Relaxed structures: Ti3Rh2NiGaAl2

One point defect at a time was put into Ti3Rh2NiGaAl2: Rh vacancy; N interstitial. The perfect cell has 27 atoms. Its lattice was held, and the atoms relaxed.

Ti3Rh2NiGaAl2 (Amm2), relaxed in PBEsol:
{"group": "Amm2", "cell": {"a": 2.998, "b": 12.173, "c": 7.074}, "sites": [["Al", "4e", 0.5, 0.1319, 0.7432], ["Ga", "2b", 0.5, 0, 0.3369], ["Ni", "2a", 0, 0, 0.6052], ["Rh", "4e", 0.5, 0.1692, 0.1058], ["Ti", "2a", 0, 0, 0.0018], ["Ti", "4d", 0, 0.1923, 0.4134]]}

Ti3Rh2NiGaAl2 (Amm2), relaxed in r2SCAN+rVV10:
{"group": "Amm2", "cell": {"a": 3.01, "b": 12.184, "c": 7.091}, "sites": [["Al", "4e", 0.5, 0.1313, 0.7427], ["Ga", "2b", 0.5, 0, 0.3381], ["Ni", "2a", 0, 0, 0.6049], ["Rh", "4e", 0.5, 0.1692, 0.1057], ["Ti", "2a", 0, 0, 0.0025], ["Ti", "4d", 0, 0.1929, 0.4133]]}

A neutral Rh vacancy in Ti3Rh2NiGaAl2 (Amm2), 27-atom cell, relaxed in r2SCAN:
26
Lattice="0 6.0996 3.5506 0 -6.0996 3.5506 9.0779 0 0" pbc="T T T"
Ti 0.021 0.083 0.065
Ti 3.005 0.083 0.065
Ga 4.562 -0.005 2.355
Ga 7.542 -0.005 2.355
Ga 1.513 -0.008 2.503
Ti 6.052 -2.313 2.936
Ti 0.001 2.35 2.852
Ti 3.025 2.35 2.852
Ti 0.008 -2.42 2.976
Ti 3.018 -2.42 2.976
Ti 6.052 2.34 2.981
Ti 6.052 6.066 3.531
Rh 4.588 -4.034 4.302
Rh 7.516 -4.034 4.302
Ni 3.201 -0.001 4.277
Ni 6.052 -0.002 4.309
Ni 8.903 -0.001 4.277
Rh 1.513 4.01 4.302
Rh 4.511 4.03 4.302
Rh 7.593 4.03 4.302
Al 1.513 -1.464 5.235
Al 1.513 1.491 5.196
Al 4.541 -1.636 5.305
Al 7.563 -1.636 5.305
Al 4.544 1.64 5.296
Al 7.56 1.64 5.296

A neutral Rh vacancy in Ti3Rh2NiGaAl2 (Amm2), 27-atom cell, relaxed in PBEsol:
26
Lattice="0 6.0866 3.5371 0 -6.0866 3.5371 8.9954 0 0" pbc="T T T"
Ti 0.02 0.094 0.067
Ti 2.978 0.094 0.067
Ga 4.517 -0.004 2.343
Ga 7.477 -0.004 2.343
Ga 1.499 -0.016 2.467
Ti 0.005 2.334 2.827
Ti 2.994 2.334 2.827
Ti 5.997 -2.294 2.918
Ti 0.007 -2.413 2.967
Ti 2.992 -2.413 2.967
Ti 5.997 2.33 2.977
Rh 4.554 -4.026 4.288
Rh 7.439 -4.026 4.288
Ni 3.148 -0.005 4.262
Ni 5.997 -0.002 4.294
Ni 8.845 -0.005 4.262
Rh 1.499 4.005 4.288
Rh 4.467 4.023 4.289
Rh 7.527 4.023 4.289
Al 1.499 -1.483 5.24
Al 1.499 1.517 5.185
Al 4.495 -1.637 5.287
Al 7.499 -1.637 5.287
Al 4.496 1.639 5.276
Al 7.498 1.639 5.276
Ti 5.997 -0.039 7.049

A neutral Rh vacancy in Ti3Rh2NiGaAl2 (Amm2), 27-atom cell, relaxed in r2SCAN+rVV10:
26
Lattice="0 6.0919 3.5456 0 -6.0919 3.5456 9.0288 0 0" pbc="T T T"
Ti 0.022 0.086 0.066
Ti 2.988 0.086 0.066
Ga 4.539 -0.004 2.347
Ga 7.5 -0.004 2.347
Ga 1.505 -0.009 2.499
Ti 0.003 2.343 2.843
Ti 3.007 2.343 2.843
Ti 6.019 -2.302 2.934
Ti 0.008 -2.416 2.971
Ti 3.002 -2.416 2.971
Ti 6.019 2.331 2.982
Rh 4.566 -4.03 4.297
Rh 7.472 -4.03 4.297
Ni 3.19 -0.003 4.269
Ni 6.019 -0.002 4.304
Ni 8.848 -0.003 4.269
Rh 1.505 4.006 4.297
Rh 4.486 4.027 4.298
Rh 7.552 4.027 4.298
Al 1.505 -1.462 5.231
Al 1.505 1.489 5.188
Al 4.515 -1.639 5.301
Al 7.523 -1.639 5.301
Al 4.518 1.642 5.29
Al 7.52 1.642 5.29
Ti 6.019 -0.034 7.065

A neutral N interstitial in Ti3Rh2NiGaAl2 (Amm2), 27-atom cell, relaxed in r2SCAN:
28
Lattice="0 6.0996 3.5506 0 -6.0996 3.5506 9.0779 0 0" pbc="T T T"
Ga 1.499 -0.04 2.318
Ga 4.539 -0.024 2.327
Ga 7.579 -0.04 2.32
Ti 0 -2.476 2.853
Ti 3.032 2.277 2.864
Ti 6.046 2.278 2.864
Ti 3.041 -2.305 2.961
Ti 6.037 -2.305 2.961
Ti 0 2.223 3.238
Ti 3.025 6.008 3.541
Ti 6.053 6.008 3.542
Ni 0.003 -0.339 4.124
Rh 1.56 -4.081 4.295
Rh 4.539 -4.066 4.269
Rh 7.519 -4.081 4.296
Ni 3.099 -0.079 4.261
Ni 5.978 -0.078 4.261
Rh 1.555 4.023 4.267
Rh 4.539 3.994 4.289
Rh 7.523 4.024 4.267
N 0 1.319 5.091
Al 1.503 -1.718 5.277
Al 4.539 -1.686 5.298
Al 7.575 -1.716 5.276
Al 1.819 1.648 5.284
Al 4.539 1.578 5.26
Al 7.258 1.648 5.284
Ti 0 0.207 6.814
